Relaxed structures: Cs2CrClBr5

In Cs2CrClBr5, the spins of the Cr atoms were started parallel, alternating in sign from one plane of Cr to the next, or absent. Indices refer to the conventional cell of the ordered crystal (I4mm). On the cubic axes of the simpler crystal in which Cl and Br aren't told apart, (001) is of the type {100}, (110) is of the type {100} and (101) is of the type {111}. The atoms, the lattice and the sizes of the moments relaxed in each state.

Cs2CrClBr5 (I4mm), spins ferromagnetic, relaxed in PBEsol (GPAW):
{"group": "I4mm", "cell": {"a": 7.235, "c": 10.852}, "sites": [["Br", "2a", 0, 0, 0.4758], ["Br", "8c", 0.24, 0.24, 0.25], ["Cl", "2a", 0, 0, 0.0372], ["Cr", "2a", 0, 0, 0.248], ["Cs", "4b", 0, 0.5, 0.0004]]}

Cs2CrClBr5 (I4mm), spins ferromagnetic, relaxed in r2SCAN (VASP):
{"group": "I4mm", "cell": {"a": 7.224, "c": 11.472}, "sites": [["Br", "2a", 0, 0, 0.4674], ["Br", "8c", 0.2442, 0.2442, 0.2502], ["Cl", "2a", 0, 0, 0.0437], ["Cr", "2a", 0, 0, 0.2472], ["Cs", "4b", 0, 0.5, 0.0013]]}

Cs2CrClBr5 (I4mm), spins alternating (001) planes, relaxed in PBEsol (GPAW):
{"group": "I4mm", "cell": {"a": 7.199, "c": 10.967}, "sites": [["Br", "2a", 0, 0, 0.4736], ["Br", "8c", 0.2412, 0.2412, 0.25], ["Cl", "2a", 0, 0, 0.0391], ["Cr", "2a", 0, 0, 0.2479], ["Cs", "4b", 0, 0.5, 0.0006]]}

Cs2CrClBr5 (I4mm), spins alternating (001) planes, relaxed in r2SCAN (VASP):
{"group": "I4mm", "cell": {"a": 7.219, "c": 11.491}, "sites": [["Br", "2a", 0, 0, 0.4671], ["Br", "8c", 0.2443, 0.2443, 0.2502], ["Cl", "2a", 0, 0, 0.044], ["Cr", "2a", 0, 0, 0.2472], ["Cs", "4b", 0, 0.5, 0.0013]]}

Cs2CrClBr5 (started in I4mm), spins alternating (110) planes, relaxed in PBEsol (GPAW):
{"group": "Fmm2", "cell": {"a": 10.242, "b": 10.359, "c": 10.737}, "sites": [["Br", "4a", 0, 0, 0.4778], ["Br", "8c", 0, 0.2373, 0.25], ["Br", "8d", 0.2396, 0, 0.25], ["Cl", "4a", 0, 0, 0.0352], ["Cr", "4a", 0, 0, 0.2477], ["Cs", "8b", 0.25, 0.25, 0.0004]]}

Cs2CrClBr5 (started in I4mm), spins alternating (110) planes, relaxed in r2SCAN (VASP):
{"group": "Amm2", "cell": {"a": 10.54, "b": 10.328, "c": 11.077}, "sites": [["Br", "2a", 0, 0, 0.4742], ["Br", "2b", 0.5, 0, 0.9742], ["Br", "4c", 0.2375, 0, 0.25], ["Br", "4c", 0.2626, 0, 0.7499], ["Br", "4d", 0, 0.2406, 0.252], ["Br", "4e", 0.5, 0.2406, 0.752], ["Cl", "2a", 0, 0, 0.0361], ["Cl", "2b", 0.5, 0, 0.536], ["Cr", "2a", 0, 0, 0.2447], ["Cr", "2b", 0.5, 0, 0.7446], ["Cs", "8f", 0.25, 0.25, 0.0015]]}

Cs2CrClBr5 (started in I4mm), spins alternating (101) planes, relaxed in PBEsol (GPAW):
{"group": "Cm", "cell": {"a": 13.06, "b": 7.213, "c": 7.246, "beta": 123.54}, "sites": [["Br", "2a", 0.4752, 0, 0.4746], ["Br", "4b", 0.2497, 0.2408, 0.4892], ["Br", "4b", 0.2502, 0.2408, 0.0107], ["Cl", "2a", 0.0378, 0, 0.0384], ["Cr", "2a", 0.248, 0, 0.248], ["Cs", "2a", 0.0011, 0, 0.5018], ["Cs", "2a", 0.4998, 0, 0.9992]]}

Cs2CrClBr5 (I4mm), no spin, relaxed in PBEsol (GPAW):
{"group": "I4mm", "cell": {"a": 7.318, "c": 10.525}, "sites": [["Br", "2a", 0, 0, 0.4805], ["Br", "8c", 0.2356, 0.2356, 0.2499], ["Cl", "2a", 0, 0, 0.0333], ["Cr", "2a", 0, 0, 0.2483], ["Cs", "4b", 0, 0.5, 0.0001]]}

Cs2CrClBr5 (I4mm), no spin, relaxed in r2SCAN (VASP):
{"group": "I4mm", "cell": {"a": 7.476, "c": 10.706}, "sites": [["Br", "2a", 0, 0, 0.478], ["Br", "8c", 0.2323, 0.2323, 0.2498], ["Cl", "2a", 0, 0, 0.0357], ["Cr", "2a", 0, 0, 0.2482], ["Cs", "4b", 0, 0.5, 0.0002]]}
